Ag2InGe (Fm-3m)

Ag2InGe was built from Ni2ZnGe (Fm-3m) by replacing Zn by In, then replacing Ni by Ag.

The geometry is from PBEsol (VASP, 500 eV cutoff) under symmetry constraints. Values from the machine-learned potential PET-OMat-S and PBE (GPAW) follow a separate relaxation.

Computing times, on virtual CPUs of a shared server
Method | k-points | One run
PBEsol (VASP) | 10×10×10 | not given
PBE (GPAW) | 10×10×10 | 1.7 min on 2 CPUs
r2SCAN (GPAW) | 10×10×10 | 4.1 min on 2 CPUs
PET-OMat-S | n/a | under 1 s on 1 CPU
One run is the wall time to compute the 4-atom cell from scratch, at fixed geometry with those k-points, plus any analysis of its bands, orbitals and charges, which differs between methods.

A machine-learned potential finds that this structure, once disturbed, distorts and gains at least 44 meV per atom. The density of states is a broadened average over interpolated bands, and can be 20% or more from the value at the Fermi level itself. The Fermi velocity is from interpolated bands, which at times puts it 10 to 20% too low.

data_Ag2InGe
_symmetry_space_group_name_H-M 'Fm-3m'
_symmetry_Int_Tables_number 225
_cell_length_a 6.718
_cell_length_b 6.718
_cell_length_c 6.718
_cell_angle_alpha 90
_cell_angle_beta 90
_cell_angle_gamma 90
loop_
_atom_site_label
_atom_site_fract_x
_atom_site_fract_y
_atom_site_fract_z
Ag1 0.25 0.25 0.25
In1 0 0 0
Ge1 0 0 0.5

Property | PBEsol | PET-OMat-S | PBE
Formation energy (eV/atom) | 0.142 | 0.135 | 0.148
Volume per atom (Å³) | 18.95 | 20.16 | 20.17
Density of states at E_F (states/eV per atom) | 0.48 | n/a | 0.49
Highest phonon at Γ (cm⁻¹) | 115 | 104 | n/a
Mean Fermi velocity (10⁵ m/s) | 9.4 | n/a | 9.5

It has no band gap in PBEsol.

At 0 K, PBEsol finds almost no stiffness against one strain. In PBEsol it is unstable against its elements.